NbCrMo (Imma)

NbCrMo was derived from NbCr2 (Fd-3m) by replacing 50% of the Cr by Mo in an ordered pattern.

Method
We optimised the atoms and lattice with plane-wave r2SCAN in our DFT code, keeping the symmetry. For comparison we relaxed it with the hybrid HSE06 (our DFT code), PBEsol (our DFT code) and the machine-learned potential PET-OMat-S.

Computing times, on virtual CPUs of a shared AMD EPYC server
Method | k-points | One run
r2SCAN (our DFT code) | 10×10×10 | 58 s on 1 CPU
r2SCAN (VASP) | 10×10×10 | not given
PBEsol (our DFT code) | 10×10×10 | 38 s on 1 CPU
rSCAN (VASP) | 10×10×10 | not given
OFR2 (VASP) | 10×10×10 | not given
HSE06 (our DFT code) | 8×8×8 | 42 s on 6 CPUs
PET-OMat-S | n/a | under 1 s on 1 CPU
One run is the wall time to compute the 6-atom cell from scratch, at fixed geometry with those k-points, plus any analysis of its bands, orbitals and charges, which differs between methods.

The properties listed below are for a state with no moment on Cr. HSE06 tends to make a metal's bands too wide and its moments too large, so a GGA is often nearer to measurement. The density of states is a broadened average over interpolated bands, and can be 20% or more from the value at the Fermi level itself. The k-mesh alone can make changes of about 3% in the density of states, so its trend here is hardly resolved.

Structure
data_NbCrMo
_symmetry_space_group_name_H-M 'Imma'
_symmetry_Int_Tables_number 74
_cell_length_a 5.021
_cell_length_b 5.185
_cell_length_c 7.126
_cell_angle_alpha 90
_cell_angle_beta 90
_cell_angle_gamma 90
loop_
_atom_site_label
_atom_site_fract_x
_atom_site_fract_y
_atom_site_fract_z
Cr1 0.25 0.25 0.25
Mo1 0 0 0
Nb1 0 0.25 0.6217

Stability
At 0 K, PBEsol finds no imaginary vibration at the zone centre. In r2SCAN it is unstable against its elements.

Properties
Property | Method and value
Formation energy (eV/atom) | r2SCAN gives 0.150, HSE06 gives 0.419, PBEsol gives 0.065, PET-OMat-S gives 0.041
Volume per atom (Å³) | r2SCAN gives 15.46, HSE06 gives 15.25, PBEsol gives 15.15, PET-OMat-S gives 15.65
Bulk modulus (GPa) | PET-OMat-S gives 213
Density of states within 0.4 eV of E_F (states/eV per atom) | r2SCAN gives 1.05, HSE06 gives 0.70, PBEsol gives 1.14

It has no band gap in r2SCAN, and the states at the Fermi level are mainly Cr d, Nb d and Mo d. It has none in HSE06 either. The hybrid HSE12s in our DFT code has no result, as it relaxes the crystal to another structure.